Relaxed structures: ZrFe2

The amount of Ta in ZrFe2 was varied, by putting it in place of one Zr atom in cells of 24 and 12 atoms. In each cell the atoms and the lattice relaxed.

ZrFe2 (Fd-3m), spin-polarized, relaxed in MS2 (VASP):
{"group": "Fd-3m", "origin": 2, "cell": {"a": 6.966}, "sites": [["Fe", "16c", 0, 0, 0], ["Zr", "8b", 0.125, 0.125, 0.625]]}

Ta substituting for Zr in ZrFe2 (Fd-3m), 12.5% Ta, spin-polarized, relaxed in PBEsol (GPAW):
{"group": "P-43m", "cell": {"a": 6.912}, "sites": [["Fe", "4e", 0.3746, 0.3746, 0.3746], ["Fe", "12i", 0.1236, 0.1236, 0.3722], ["Ta", "1a", 0, 0, 0], ["Zr", "3c", 0, 0.5, 0.5], ["Zr", "4e", 0.249, 0.249, 0.751]]}

Ta substituting for Zr in ZrFe2 (Fd-3m), 25% Ta, spin-polarized, relaxed in PBEsol (GPAW):
{"group": "P-4m2", "cell": {"a": 4.869, "c": 6.886}, "sites": [["Fe", "4j", 0, 0.2478, 0.6284], ["Fe", "4k", 0.2472, 0.5, 0.8778], ["Ta", "1a", 0, 0, 0], ["Zr", "1c", 0.5, 0.5, 0.5], ["Zr", "2g", 0, 0.5, 0.2478]]}

Ta substituting for Zr in ZrFe2 (Fd-3m), 25% Ta, spin-polarized, relaxed in MS2 (VASP) (doubtful: this method may have relaxed the cell to another structure than the given one):
{"group": "P-4m2", "cell": {"a": 5.038, "c": 6.508}, "sites": [["Fe", "4j", 0, 0.2469, 0.6304], ["Fe", "4k", 0.2482, 0.5, 0.8774], ["Ta", "1a", 0, 0, 0], ["Zr", "1c", 0.5, 0.5, 0.5], ["Zr", "2g", 0, 0.5, 0.2471]]}
